Relaxed structures: Co9S8

In Co9S8, one S atom in 16 (5-fold site) was replaced by O or P. All runs used one cell of 34 atoms, in which the atoms and the lattice relaxed.

Co9S8 (I4/mmm), relaxed in PBEsol (VASP):
{"group": "I4/mmm", "cell": {"a": 6.819, "c": 9.645}, "sites": [["Co", "2b", 0, 0, 0.5], ["Co", "16n", 0, 0.2529, 0.1264], ["S", "4d", 0, 0.5, 0.25], ["S", "4e", 0, 0, 0.2626], ["S", "8h", 0.2373, 0.2373, 0.5]]}

O substituting for S (5-fold site) in Co9S8 (I4/mmm), 1 in 16, relaxed in PBEsol (VASP):
{"group": "P4mm", "cell": {"a": 6.79, "c": 9.659}, "sites": [["Co", "1a", 0, 0, 0.4855], ["Co", "1b", 0.5, 0.5, 0.9973], ["Co", "4e", 0, 0.2472, 0.8711], ["Co", "4e", 0, 0.2547, 0.1245], ["Co", "4f", 0.2449, 0.5, 0.6269], ["Co", "4f", 0.2477, 0.5, 0.3748], ["O", "1a", 0, 0, 0.7695], ["S", "1a", 0, 0, 0.26], ["S", "1b", 0.5, 0.5, 0.2377], ["S", "1b", 0.5, 0.5, 0.7611], ["S", "2c", 0, 0.5, 0.2514], ["S", "2c", 0, 0.5, 0.7528], ["S", "4d", 0.2348, 0.2348, 0.4997], ["S", "4d", 0.2627, 0.2627, 0.9981]]}

P substituting for S (5-fold site) in Co9S8 (I4/mmm), 1 in 16, relaxed in PBEsol (VASP):
{"group": "P4mm", "cell": {"a": 6.808, "c": 9.666}, "sites": [["Co", "1a", 0, 0, 0.4994], ["Co", "1b", 0.5, 0.5, 0.0003], ["Co", "4e", 0, 0.2524, 0.1267], ["Co", "4e", 0, 0.2544, 0.8746], ["Co", "4f", 0.247, 0.5, 0.374], ["Co", "4f", 0.2475, 0.5, 0.6257], ["P", "1a", 0, 0, 0.735], ["S", "1a", 0, 0, 0.2629], ["S", "1b", 0.5, 0.5, 0.2375], ["S", "1b", 0.5, 0.5, 0.7626], ["S", "2c", 0, 0.5, 0.2498], ["S", "2c", 0, 0.5, 0.7495], ["S", "4d", 0.2363, 0.2363, 0.5005], ["S", "4d", 0.2631, 0.2631, 0.9995]]}

P substituting for S (5-fold site) in Co9S8 (I4/mmm), 1 in 16, relaxed in r2SCAN (VASP):
{"group": "P4mm", "cell": {"a": 6.858, "c": 9.736}, "sites": [["Co", "1a", 0, 0, 0.5009], ["Co", "1b", 0.5, 0.5, 0.0001], ["Co", "4e", 0, 0.2524, 0.1266], ["Co", "4e", 0, 0.2541, 0.8743], ["Co", "4f", 0.2468, 0.5, 0.374], ["Co", "4f", 0.2475, 0.5, 0.6257], ["P", "1a", 0, 0, 0.737], ["S", "1a", 0, 0, 0.2616], ["S", "1b", 0.5, 0.5, 0.239], ["S", "1b", 0.5, 0.5, 0.7612], ["S", "2c", 0, 0.5, 0.2497], ["S", "2c", 0, 0.5, 0.7494], ["S", "4d", 0.2377, 0.2377, 0.5006], ["S", "4d", 0.2618, 0.2618, 0.9993]]}
